Crystal record: Ta3Nb3CN5 (Pm)

This crystal was built from TaNbN2 (Pm; itself made from TaN by substitution) by replacing 16.7% of the N by C in an ordered pattern.

We optimised the atoms and lattice with plane-wave r2SCAN in VASP, keeping the symmetry. For comparison we relaxed it with PBE (VASP) and the machine-learned potential MACE-MPA-0.

Computing times, on virtual CPUs of a shared server
Method | k-points | Work | Runs | Total CPU time
r2SCAN (VASP) | 6×11×4 | 5 cells of 12 atoms, relaxed | 20 | 7.3 h
PBE (VASP) | 6×11×4 | 5 cells of 12 atoms, relaxed | 41 | 5.3 h
MACE-MPA-0 | n/a | 5 cells of 12 atoms, relaxed, with phonons and elastic constants | 702 | 14 min
This crystal was computed as one of a series. A total includes any relaxation, mostly from another method's geometry, and further runs for band edges, spin states, other properties or references, whose cells and meshes can differ.

The density of states is a broadened average over interpolated bands, and can be 20% or more from the value at the Fermi level itself. The formation energy's elemental references include diamond-cubic C.

data_Ta3Nb3CN5
_symmetry_space_group_name_H-M 'Pm'
_symmetry_Int_Tables_number 6
_cell_length_a 5.217
_cell_length_b 2.916
_cell_length_c 9.115
_cell_angle_alpha 90
_cell_angle_beta 90.04
_cell_angle_gamma 90
loop_
_atom_site_label
_atom_site_fract_x
_atom_site_fract_y
_atom_site_fract_z
C1 0.6088 0 0.0007
N1 0.6937 0 0.6923
N2 0.1895 0 0.8025
N3 0.1088 0 0.4984
N4 0.1944 0 0.1986
N5 0.6984 0 0.3071
Nb1 0.9971 0.5 0.6656
Nb2 0.499 0.5 0.8333
Nb3 0.5005 0 0.5002
Ta1 0.0062 0 0.9999
Ta2 0.5029 0.5 0.167
Ta3 0.0009 0.5 0.3342

Method | Formation energy (eV/atom) | Volume per atom (Å³) | Bulk modulus (GPa) | Density of states within 0.4 eV of E_F (states/eV per atom)
r2SCAN | −1.228 | 11.56 | n/a | 0.14
PBE | −1.051 | 11.65 | n/a | 0.15
MACE-MPA-0 | −0.858 | 11.55 | 316 | n/a

It has no band gap in r2SCAN, and the states at the Fermi level are mainly Nb d and Ta d.

At 0 K, MACE-MPA-0 finds it unstable, with imaginary vibration in a supercell of 48 atoms (down to 56i cm⁻¹). Its r2SCAN energy of mixing from TaNbN2 and TaNbC2 in the Pm structure is −38 meV/atom.